Relaxed structures: LiHg23Se12Te12

A second Li atom was put on Hg sites at different distances from the first, in Li-doped Hg2SeTe. All runs used one cell of 48 atoms, in which the atoms and the lattice relaxed.

LiHg23Se12Te12 (Cm), relaxed in r2SCAN:
{"group": "Cm", "cell": {"a": 7.786, "b": 13.487, "c": 29.503, "beta": 95.09}, "sites": [["Hg", "2a", 0.0015, 0.5, 0.5035], ["Hg", "2a", 0.123, 0, 0.3693], ["Hg", "2a", 0.137, 0.5, 0.8906], ["Hg", "2a", 0.2448, 0.5, 0.236], ["Hg", "2a", 0.2518, 0, 0.7549], ["Hg", "2a", 0.3741, 0.5, 0.6224], ["Hg", "2a", 0.3774, 0, 0.1163], ["Hg", "4b", 0.0012, 0.1666, 0.5036], ["Hg", "4b", 0.0024, 0.3333, 0.0072], ["Hg", "4b", 0.123, 0.3333, 0.3694], ["Hg", "4b", 0.1269, 0.1633, 0.8906], ["Hg", "4b", 0.2451, 0.1668, 0.236], ["Hg", "4b", 0.2514, 0.3332, 0.7549], ["Hg", "4b", 0.3691, 0.3305, 0.1163], ["Hg", "4b", 0.3739, 0.1667, 0.6221], ["Li", "2a", 0.0018, 0, 0.0053], ["Se", "2a", 0.2177, 0.5, 0.1472], ["Se", "2a", 0.3367, 0, 0.0274], ["Se", "2a", 0.3441, 0.5, 0.5315], ["Se", "2a", 0.4726, 0.5, 0.9174], ["Se", "4b", 0.2147, 0.1656, 0.1472], ["Se", "4b", 0.344, 0.1667, 0.5313], ["Se", "4b", 0.3455, 0.3363, 0.0274], ["Se", "4b", 0.4712, 0.1667, 0.913], ["Te", "2a", 0.0913, 0, 0.2742], ["Te", "2a", 0.0973, 0.5, 0.7908], ["Te", "2a", 0.2198, 0, 0.6583], ["Te", "2a", 0.4689, 0, 0.4067], ["Te", "4b", 0.0913, 0.3333, 0.2742], ["Te", "4b", 0.0969, 0.1665, 0.7908], ["Te", "4b", 0.2195, 0.3332, 0.6583], ["Te", "4b", 0.469, 0.3334, 0.4067]]}

LiHg23Se12Te12 (Cm), relaxed in PBEsol:
{"group": "Cm", "cell": {"a": 7.717, "b": 13.367, "c": 29.229, "beta": 95.1}, "sites": [["Hg", "2a", 0.0015, 0.5, 0.5035], ["Hg", "2a", 0.123, 0, 0.3695], ["Hg", "2a", 0.1373, 0.5, 0.8901], ["Hg", "2a", 0.245, 0.5, 0.2363], ["Hg", "2a", 0.2519, 0, 0.7549], ["Hg", "2a", 0.374, 0.5, 0.6225], ["Hg", "2a", 0.3762, 0, 0.1166], ["Hg", "4b", 0.0011, 0.1666, 0.5035], ["Hg", "4b", 0.0023, 0.3333, 0.0067], ["Hg", "4b", 0.123, 0.3333, 0.3695], ["Hg", "4b", 0.1266, 0.1631, 0.8901], ["Hg", "4b", 0.245, 0.1667, 0.2363], ["Hg", "4b", 0.2514, 0.3332, 0.7548], ["Hg", "4b", 0.3698, 0.3312, 0.1166], ["Hg", "4b", 0.3739, 0.1667, 0.6222], ["Li", "2a", 0.0021, 0, 0.0061], ["Se", "2a", 0.2173, 0.5, 0.1471], ["Se", "2a", 0.3373, 0, 0.0273], ["Se", "2a", 0.3441, 0.5, 0.5315], ["Se", "2a", 0.4729, 0.5, 0.9179], ["Se", "4b", 0.2148, 0.1658, 0.1471], ["Se", "4b", 0.344, 0.1667, 0.5313], ["Se", "4b", 0.3452, 0.3359, 0.0273], ["Se", "4b", 0.4712, 0.1667, 0.9128], ["Te", "2a", 0.0913, 0, 0.2743], ["Te", "2a", 0.0975, 0.5, 0.7908], ["Te", "2a", 0.2199, 0, 0.6584], ["Te", "2a", 0.469, 0, 0.4066], ["Te", "4b", 0.0912, 0.3333, 0.2742], ["Te", "4b", 0.0969, 0.1665, 0.7909], ["Te", "4b", 0.2195, 0.3332, 0.6584], ["Te", "4b", 0.4689, 0.3333, 0.4066]]}

LiHg11Se6Te6 (Cm), close pair, relaxed in r2SCAN:
{"group": "Cm", "cell": {"a": 7.764, "b": 13.444, "c": 29.393, "beta": 95.08}, "sites": [["Hg", "2a", 0.0013, 0.5, 0.5023], ["Hg", "2a", 0.1233, 0, 0.3672], ["Hg", "2a", 0.1337, 0.5, 0.8923], ["Hg", "2a", 0.2506, 0.5, 0.2318], ["Hg", "2a", 0.2509, 0, 0.7559], ["Hg", "2a", 0.3745, 0.5, 0.6221], ["Hg", "4b", 0.0006, 0.3406, 0.0125], ["Hg", "4b", 0.001, 0.1667, 0.5023], ["Hg", "4b", 0.1232, 0.3333, 0.3671], ["Hg", "4b", 0.1279, 0.1647, 0.8932], ["Hg", "4b", 0.2413, 0.1695, 0.2317], ["Hg", "4b", 0.2516, 0.333, 0.7557], ["Hg", "4b", 0.3741, 0.333, 0.1184], ["Hg", "4b", 0.3741, 0.1666, 0.622], ["Li", "2a", 0.0041, 0, 0.0062], ["Li", "2a", 0.3763, 0, 0.1195], ["Se", "2a", 0.2123, 0.5, 0.1438], ["Se", "2a", 0.3313, 0, 0.033], ["Se", "2a", 0.3444, 0.5, 0.5313], ["Se", "2a", 0.471, 0.5, 0.9178], ["Se", "4b", 0.2184, 0.1643, 0.1437], ["Se", "4b", 0.3442, 0.1667, 0.5312], ["Se", "4b", 0.3444, 0.3344, 0.0273], ["Se", "4b", 0.4708, 0.1664, 0.9154], ["Te", "2a", 0.0945, 0, 0.2722], ["Te", "2a", 0.0971, 0.5, 0.7918], ["Te", "2a", 0.22, 0, 0.659], ["Te", "2a", 0.4695, 0, 0.4056], ["Te", "4b", 0.0898, 0.3348, 0.2721], ["Te", "4b", 0.097, 0.1667, 0.7923], ["Te", "4b", 0.2199, 0.3333, 0.6589], ["Te", "4b", 0.4692, 0.3333, 0.4055]]}

LiHg11Se6Te6 (Cm), close pair, relaxed in PBEsol:
{"group": "Cm", "cell": {"a": 7.696, "b": 13.345, "c": 29.062, "beta": 95.0}, "sites": [["Hg", "2a", 0.0014, 0.5, 0.5025], ["Hg", "2a", 0.1231, 0, 0.3674], ["Hg", "2a", 0.1355, 0.5, 0.8921], ["Hg", "2a", 0.2501, 0.5, 0.2322], ["Hg", "2a", 0.2515, 0, 0.756], ["Hg", "2a", 0.3743, 0.5, 0.6222], ["Hg", "4b", 0.0011, 0.1667, 0.5023], ["Hg", "4b", 0.1226, 0.3333, 0.3671], ["Hg", "4b", 0.1275, 0.1641, 0.8926], ["Hg", "4b", 0.2418, 0.169, 0.2319], ["Hg", "4b", 0.2518, 0.3331, 0.7559], ["Hg", "4b", 0.3739, 0.1666, 0.622], ["Hg", "4b", 0.3741, 0.3329, 0.1182], ["Hg", "4b", 0.4976, 0.1605, 0.0113], ["Li", "2a", 0.0052, 0, 0.0078], ["Li", "2a", 0.3785, 0, 0.1205], ["Se", "2a", 0.214, 0.5, 0.1437], ["Se", "2a", 0.3336, 0, 0.0336], ["Se", "2a", 0.3444, 0.5, 0.5311], ["Se", "2a", 0.4722, 0.5, 0.9189], ["Se", "4b", 0.2181, 0.1645, 0.1433], ["Se", "4b", 0.343, 0.3346, 0.0268], ["Se", "4b", 0.3441, 0.1667, 0.531], ["Se", "4b", 0.4713, 0.1664, 0.9153], ["Te", "2a", 0.0945, 0, 0.2721], ["Te", "2a", 0.0975, 0.5, 0.7923], ["Te", "2a", 0.22, 0, 0.6592], ["Te", "2a", 0.4693, 0, 0.4055], ["Te", "4b", 0.0898, 0.3346, 0.2718], ["Te", "4b", 0.0973, 0.1667, 0.7926], ["Te", "4b", 0.2198, 0.3333, 0.6591], ["Te", "4b", 0.4687, 0.3333, 0.4053]]}

LiHg11Se6Te6 (P1), middle pair, relaxed in r2SCAN:
48
Lattice="-6.7157 -3.8828 0.0018 -6.713 3.8781 0.0043 2.2511 -1.3021 -29.2586" pbc="T T T"
Se -11.185 -1.297 -26.868
Se -6.706 -1.299 -26.755
Se -2.234 -1.297 -26.757
Hg -8.985 -2.572 -26.096
Hg -4.468 -2.638 -26.084
Hg -6.666 1.309 -26.096
Te -8.947 -2.593 -23.161
Te -4.468 -2.595 -23.155
Te -6.704 1.288 -23.161
Hg -8.937 -0.01 -22.083
Hg -4.466 -0.007 -22.087
Hg 0.007 -0.006 -22.09
Te -6.709 -3.884 -19.261
Te -8.94 -0.009 -19.258
Te -4.471 -0.008 -19.261
Hg -6.704 -1.303 -18.155
Hg -2.229 -1.301 -18.174
Hg -4.466 2.579 -18.177
Se -6.707 -1.301 -15.511
Se -2.231 -1.299 -15.525
Se -4.468 2.581 -15.526
Hg -4.462 -2.599 -14.656
Hg -6.704 1.292 -14.656
Hg -2.236 1.284 -14.657
Te -8.93 -2.587 -11.837
Te -4.483 -2.586 -11.839
Te -6.705 1.265 -11.838
Hg 0.01 -0.053 -10.691
Hg -8.978 0.008 -10.681
Hg -4.43 0.01 -10.684
Te -6.707 -3.764 -7.94
Te -8.834 -0.071 -7.931
Te -4.578 -0.07 -7.934
Hg -2.226 -1.3 -7.007
Hg -4.464 2.577 -7.005
Li -6.703 -1.308 -6.8
Se -6.717 -1.305 -4.355
Se -11.2 -1.291 -4.334
Se -2.234 -1.288 -4.338
Hg -8.938 -2.551 -3.491
Hg -4.493 -2.55 -3.493
Hg -6.715 1.221 -3.494
Se -4.511 -2.619 -0.843
Se -2.214 1.264 -0.843
Se -6.718 1.359 -0.844
Hg -8.934 -0.014 -0.294
Hg -4.499 -0.015 -0.297
Li -6.719 -3.869 -0.206

LiHg11Se6Te6 (P1), middle pair, relaxed in PBEsol:
48
Lattice="-6.656 -3.8467 0.0013 -6.653 3.8415 0.0033 2.2278 -1.288 -28.9859" pbc="T T T"
Se -11.086 -1.285 -26.64
Se -6.648 -1.287 -26.501
Se -2.215 -1.284 -26.503
Hg -4.429 -2.619 -25.826
Hg -8.91 -2.544 -25.834
Hg -6.603 1.301 -25.835
Te -8.87 -2.568 -22.949
Te -4.43 -2.57 -22.945
Te -6.646 1.277 -22.949
Hg -8.86 -0.008 -21.878
Hg -4.429 -0.007 -21.88
Hg 0.005 -0.004 -21.883
Te -6.652 -3.848 -19.086
Te -8.863 -0.009 -19.083
Te -4.433 -0.008 -19.085
Hg -6.647 -1.291 -17.99
Hg -2.211 -1.288 -18.005
Hg -4.428 2.556 -18.009
Se -6.651 -1.288 -15.366
Se -2.215 -1.286 -15.378
Se -4.432 2.558 -15.38
Hg -4.427 -2.572 -14.522
Hg -6.648 1.28 -14.521
Hg -2.219 1.274 -14.522
Te -8.859 -2.566 -11.725
Te -4.442 -2.564 -11.727
Te -6.649 1.259 -11.726
Hg -8.892 0.004 -10.591
Hg -4.403 0.005 -10.591
Hg 0.007 -0.039 -10.599
Te -6.651 -3.711 -7.866
Te -8.744 -0.079 -7.858
Te -4.554 -0.078 -7.86
Hg -2.21 -1.288 -6.963
Hg -4.428 2.554 -6.962
Li -6.647 -1.294 -6.715
Se -6.656 -1.294 -4.292
Se -2.212 -1.278 -4.307
Se -4.444 2.565 -4.306
Hg -8.866 -2.539 -3.467
Hg -4.443 -2.538 -3.468
Hg -6.653 1.223 -3.466
Se -4.464 -2.59 -0.834
Se -6.656 1.342 -0.833
Se -2.197 1.256 -0.834
Hg -8.854 -0.01 -0.268
Hg -4.453 -0.011 -0.27
Li -6.657 -3.83 -0.233

LiHg11Se6Te6 (P1), far pair, relaxed in r2SCAN:
48
Lattice="-6.711 -3.8771 0.0049 -6.7099 3.8752 0.0108 2.271 -1.3139 -29.3609" pbc="T T T"
Se -4.441 2.561 -26.916
Se -6.678 -1.31 -26.76
Se -2.21 -1.309 -26.765
Hg -4.444 -2.701 -26.012
Hg -8.952 -2.553 -26.007
Hg -6.641 1.326 -26.014
Te -4.445 -2.432 -23.176
Te -6.531 1.191 -23.167
Te -2.362 1.189 -23.167
Hg -6.681 -3.893 -22.419
Hg -8.913 -0.02 -22.416
Li -4.444 -0.026 -21.975
Te -6.694 -3.887 -19.421
Te -8.926 -0.009 -19.416
Te -4.459 -0.011 -19.284
Hg -11.159 -1.279 -18.303
Hg -6.711 -1.321 -18.298
Hg -2.196 -1.316 -18.309
Se -11.174 -1.279 -15.615
Se -6.718 -1.309 -15.614
Se -2.21 -1.307 -15.622
Hg -4.461 -2.57 -14.82
Hg -6.678 1.274 -14.816
Hg -2.247 1.273 -14.819
Te -4.463 -2.585 -11.959
Te -6.694 1.281 -11.954
Te -2.232 1.282 -11.958
Hg -8.934 -0.01 -10.853
Hg 0.013 -0.009 -10.865
Hg -4.462 -0.009 -10.832
Te -8.937 -0.009 -8.052
Te 0.011 -0.007 -8.066
Te -4.463 -0.007 -8.04
Hg -11.171 -1.297 -6.907
Hg -6.703 -1.305 -6.915
Hg -2.218 -1.305 -6.92
Se -6.705 -1.319 -4.305
Se -2.211 -1.287 -4.311
Se -4.486 2.59 -4.303
Hg -4.419 -2.562 -3.389
Hg -6.703 1.23 -3.377
Hg -2.276 1.313 -3.388
Se -4.512 -2.611 -0.783
Se -6.709 1.329 -0.772
Se -2.193 1.263 -0.781
Hg -8.948 -0.01 -0.122
Hg -4.467 -0.008 -0.125
Li 0.005 -0.005 -0.134

LiHg11Se6Te6 (P1), far pair, relaxed in PBEsol:
48
Lattice="-6.6493 -3.8422 0.0025 -6.6477 3.8394 0.006 2.2345 -1.2929 -29.089" pbc="T T T"
Se -4.416 2.548 -26.678
Se -6.632 -1.288 -26.511
Se -2.204 -1.287 -26.514
Hg -4.417 -2.664 -25.769
Hg -8.888 -2.523 -25.763
Hg -6.593 1.32 -25.768
Te -4.418 -2.399 -22.961
Te -6.48 1.186 -22.952
Te -2.358 1.185 -22.95
Hg -6.636 -3.849 -22.18
Hg -8.845 -0.011 -22.177
Li -4.418 -0.02 -21.781
Te -6.64 -3.847 -19.251
Te -8.852 -0.005 -19.248
Te -4.423 -0.006 -19.124
Hg -11.066 -1.268 -18.145
Hg -6.653 -1.301 -18.141
Hg -2.186 -1.297 -18.145
Se -11.075 -1.269 -15.484
Se -6.657 -1.293 -15.483
Se -2.196 -1.291 -15.486
Hg -4.425 -2.549 -14.686
Hg -6.625 1.266 -14.683
Hg -2.225 1.268 -14.685
Te -4.425 -2.561 -11.853
Te -6.638 1.271 -11.85
Te -2.214 1.273 -11.852
Hg -8.856 -0.008 -10.758
Hg 0.009 -0.007 -10.767
Hg -4.424 -0.008 -10.743
Te -8.859 -0.008 -7.982
Te -4.426 -0.007 -7.973
Te 0.005 -0.006 -7.992
Hg -6.645 -1.292 -6.861
Hg -2.205 -1.29 -6.863
Hg -4.425 2.556 -6.86
Se -6.647 -1.301 -4.267
Se -2.199 -1.277 -4.269
Se -4.443 2.564 -4.265
Hg -4.396 -2.547 -3.367
Hg -6.644 1.236 -3.359
Hg -2.244 1.294 -3.366
Se -4.47 -2.584 -0.771
Se -6.649 1.315 -0.764
Se -2.179 1.257 -0.77
Hg -8.867 -0.007 -0.116
Hg -4.428 -0.005 -0.118
Li 0.002 -0.003 -0.146

Hg2SeTe (Cm), relaxed in r2SCAN:
{"group": "Cm", "cell": {"a": 7.815, "b": 4.513, "c": 29.578, "beta": 95.06}, "sites": [["Hg", "2a", 0.1259, 0, 0.3786], ["Hg", "2a", 0.1261, 0.5, 0.8782], ["Hg", "2a", 0.2491, 0.5, 0.2471], ["Hg", "2a", 0.2534, 0, 0.7608], ["Hg", "2a", 0.3717, 0, 0.1143], ["Hg", "2a", 0.3766, 0.5, 0.6294], ["Hg", "2a", 0.4987, 0.5, 0.9959], ["Hg", "2a", 0.4992, 0, 0.4967], ["Se", "2a", 0.0292, 0, 0.0872], ["Se", "2a", 0.1564, 0.5, 0.9692], ["Se", "2a", 0.1565, 0, 0.4691], ["Se", "2a", 0.2837, 0, 0.8512], ["Te", "2a", 0.0311, 0.5, 0.5932], ["Te", "2a", 0.2807, 0.5, 0.3428], ["Te", "2a", 0.4037, 0, 0.2111], ["Te", "2a", 0.4081, 0.5, 0.725]]}

Hg2SeTe (Cm), relaxed in PBEsol:
{"group": "Cm", "cell": {"a": 7.744, "b": 4.472, "c": 29.322, "beta": 95.05}, "sites": [["Hg", "2a", 0.0011, 0.5, 0.5033], ["Hg", "2a", 0.0013, 0, 0.004], ["Hg", "2a", 0.1235, 0, 0.3707], ["Hg", "2a", 0.1287, 0.5, 0.8854], ["Hg", "2a", 0.2462, 0.5, 0.2394], ["Hg", "2a", 0.2511, 0, 0.7528], ["Hg", "2a", 0.3737, 0.5, 0.6214], ["Hg", "2a", 0.3737, 0, 0.122], ["Se", "2a", 0.2162, 0.5, 0.149], ["Se", "2a", 0.3437, 0, 0.0308], ["Se", "2a", 0.3437, 0.5, 0.5309], ["Se", "2a", 0.4712, 0.5, 0.9126], ["Te", "2a", 0.0915, 0, 0.2752], ["Te", "2a", 0.0964, 0.5, 0.7887], ["Te", "2a", 0.219, 0, 0.6572], ["Te", "2a", 0.469, 0, 0.4068]]}
